Relaxed structures: TiN

In TiN, one N atom in 16 was replaced by C or As. All runs used one cell of 32 atoms, in which the atoms and the lattice relaxed.

As substituting for N in TiN (Fm-3m), 1 in 16, relaxed in PBEsol (VASP):
{"group": "Im-3m", "cell": {"a": 8.55}, "sites": [["As", "2a", 0, 0, 0], ["N", "6b", 0, 0, 0.5], ["N", "24h", 0, 0.2516, 0.2516], ["Ti", "8c", 0.25, 0.25, 0.25], ["Ti", "12d", 0, 0.25, 0.5], ["Ti", "12e", 0, 0, 0.2721]]}
